SnGeBiSb3Te8 (Cm)

This crystal was built from SnGeBi4Te8 (Cm; itself made from GeSb2Te4 by substitution) by replacing 75% of the Bi by Sb in an ordered pattern.

We optimised the atoms and lattice with plane-wave PBE+D3(BJ) in VASP, keeping the symmetry. We then ran the hybrid HSE06@PBE (GPAW) on the result.

Computing times, on virtual CPUs of a shared server
Method | k-points | One run
PBE+D3(BJ) (VASP) | 5×3×5 | not given
HSE06@PBE (GPAW) | 3×2×3 | 14 min on 6 CPUs
One run is the wall time to compute the 14-atom cell from scratch, at fixed geometry with those k-points, plus any analysis of its bands, orbitals and charges, which differs between methods.

The HSE06@PBE k-mesh misses a band edge, which was reached by a step of 0.17 eV along the PBE+D3(BJ) bands. Spin-orbit coupling is left out of the properties listed below, though the crystal holds Bi and Te.

data_SnGeBiSb3Te8
_symmetry_space_group_name_H-M 'Cm'
_symmetry_Int_Tables_number 8
_cell_length_a 27.44
_cell_length_b 4.304
_cell_length_c 7.468
_cell_angle_alpha 90
_cell_angle_beta 95.32
_cell_angle_gamma 90
loop_
_atom_site_label
_atom_site_fract_x
_atom_site_fract_y
_atom_site_fract_z
Ge1 0.3519 0 0.782
Sn1 0.8549 0 0.286
Te1 0.2969 0 0.4429
Te2 0.2037 0 0.0705
Te3 0.0689 0 0.3626
Te4 0.4337 0 0.1465
Te5 0.7989 0 0.9216
Te6 0.7044 0 0.5666
Te7 0.5705 0 0.8508
Te8 0.9337 0 0.6422
Sb1 0.6413 0 0.214
Sb2 0.4967 0 0.499
Sb3 0.1443 0 0.7147
Bi1 0.0002 0 0.0008

Sn has 6 Te at 2.98 to 3.29 Å; Ge has 6 Te at 2.83 to 3.36 Å; Bi has 6 Te at 3.08 to 3.16 Å.

Band gap (eV): HSE06@PBE gives 0.25
Formation energy (eV/atom): PBE+D3(BJ) gives −0.158
Volume per atom (Å³): PBE+D3(BJ) gives 31.36